CaMgK2I6 (Pm)

This crystal was derived from CaTlI3 (P21/m) by replacing 50% of the Ca by Mg in an ordered pattern, then replacing Tl by K.

How was it computed?
Our DFT code relaxed the cell in r2SCAN+rVV10, with our DFT code's soft PAW datasets, plane waves to 500 eV, Gaussian smearing of 0.02 eV. That geometry also served for the hybrid HSE06 (VASP). A copy was also relaxed with rVV10 (our DFT code).

Computing times, on virtual CPUs of a shared AMD EPYC server
Method | k-points | One run
r2SCAN+rVV10 (our DFT code) | 3×5×3 | 49 s on 2 CPUs
rVV10 (our DFT code) | 3×5×3 | 57 s on 1 CPU
mBJ (VASP) | 3×5×3 | not given
MVS (VASP) | 3×5×3 | not given
HSE06 (VASP) | 2×3×2 | not given
HISS (our DFT code) | 2×3×2 | 94 s on 1 CPU
One run is the wall time to compute the 10-atom cell from scratch, at fixed geometry with those k-points, plus any analysis of its bands, orbitals and charges, which differs between methods.

An atom moved by 0.8 Å as the cell relaxed, so its bonds may not be those that it was built with. Spin-orbit coupling is left out of the properties listed below, though the crystal holds I. The formation energy's elemental references include the I2 molecule.

What does the calculation predict?
Property | r2SCAN+rVV10 | HSE06 | rVV10
Band gap (eV) | 3.45 | 3.84 | 2.61
Formation energy (eV/atom) | −1.803 | n/a | −1.693
Volume per atom (Å³) | 39.01 | n/a | 39.33
Bulk modulus (GPa) | n/a | n/a | 17

In r2SCAN+rVV10 the gap is direct; the valence edge is mainly I p.

What is known of its stability?
At 0 K, r2SCAN+rVV10 finds no imaginary vibration at the zone centre.

Where are the atoms?
The crystal is monoclinic, Pm (No. 6), with a = 8.564 Å, b = 4.443 Å, c = 10.415 Å, β = 100.1°. Its sites are Mg 1a (0.817, 0, 0.3290); Ca 1b (0.163, 1/2, 0.6648); I 1a (0.831, 0, 0.0643), 1b (0.288, 1/2, 0.9513), 1a (0.401, 0, 0.6194), 1b (0.601, 1/2, 0.3432), 1a (0.894, 0, 0.6403), 1b (0.067, 1/2, 0.3610); K 1a (0.282, 0, 0.1953), 1b (0.656, 1/2, 0.8315).